Relaxed structures: ZrTi3NbN5

Biaxial strain was applied to ZrTi3NbN5 in the (001) plane. Positive strain is tensile. The atoms and the rest of the lattice relaxed, so that the only stress is the imposed one.

ZrTi3NbN5 (I4mm), -3% biaxial strain in the (001) plane, relaxed in PBE:
{"group": "I4mm", "cell": {"a": 3.0, "c": 22.112}, "sites": [["N", "2a", 0, 0, 0.1032], ["N", "2a", 0, 0, 0.2979], ["N", "2a", 0, 0, 0.5063], ["N", "2a", 0, 0, 0.7008], ["N", "2a", 0, 0, 0.8929], ["Nb", "2a", 0, 0, 0.3979], ["Ti", "2a", 0, 0, 0.2006], ["Ti", "2a", 0, 0, 0.608], ["Ti", "2a", 0, 0, 0.794], ["Zr", "2a", 0, 0, 0.9984]]}

ZrTi3NbN5 (I4mm), -1.5% biaxial strain in the (001) plane, relaxed in PBE:
{"group": "I4mm", "cell": {"a": 3.046, "c": 21.949}, "sites": [["N", "2a", 0, 0, 0.1035], ["N", "2a", 0, 0, 0.2975], ["N", "2a", 0, 0, 0.5052], ["N", "2a", 0, 0, 0.7008], ["N", "2a", 0, 0, 0.8937], ["Nb", "2a", 0, 0, 0.3973], ["Ti", "2a", 0, 0, 0.2004], ["Ti", "2a", 0, 0, 0.6073], ["Ti", "2a", 0, 0, 0.7949], ["Zr", "2a", 0, 0, 0.9995]]}

ZrTi3NbN5 (I4mm), +1.5% biaxial strain in the (001) plane, relaxed in PBE:
{"group": "I4mm", "cell": {"a": 3.139, "c": 21.643}, "sites": [["N", "2a", 0, 0, 0.1043], ["N", "2a", 0, 0, 0.2967], ["N", "2a", 0, 0, 0.5032], ["N", "2a", 0, 0, 0.7007], ["N", "2a", 0, 0, 0.8953], ["Nb", "2a", 0, 0, 0.3956], ["Ti", "2a", 0, 0, 0.2005], ["Ti", "2a", 0, 0, 0.6057], ["Ti", "2a", 0, 0, 0.7967], ["Zr", "2a", 0, 0, 0.0014]]}

ZrTi3NbN5 (I4mm), +3% biaxial strain in the (001) plane, relaxed in PBE:
{"group": "I4mm", "cell": {"a": 3.185, "c": 21.508}, "sites": [["N", "2a", 0, 0, 0.1045], ["N", "2a", 0, 0, 0.2967], ["N", "2a", 0, 0, 0.503], ["N", "2a", 0, 0, 0.7005], ["N", "2a", 0, 0, 0.8955], ["Nb", "2a", 0, 0, 0.3955], ["Ti", "2a", 0, 0, 0.2007], ["Ti", "2a", 0, 0, 0.6052], ["Ti", "2a", 0, 0, 0.7968], ["Zr", "2a", 0, 0, 0.0016]]}

ZrTi3NbN5 (I4mm), +3% biaxial strain in the (001) plane, other dimensions held, relaxed in PBE:
{"group": "I4mm", "cell": {"a": 3.185, "c": 21.783}, "sites": [["N", "2a", 0, 0, 0.1045], ["N", "2a", 0, 0, 0.2966], ["N", "2a", 0, 0, 0.5029], ["N", "2a", 0, 0, 0.7007], ["N", "2a", 0, 0, 0.8955], ["Nb", "2a", 0, 0, 0.395], ["Ti", "2a", 0, 0, 0.2006], ["Ti", "2a", 0, 0, 0.6058], ["Ti", "2a", 0, 0, 0.7967], ["Zr", "2a", 0, 0, 0.0016]]}
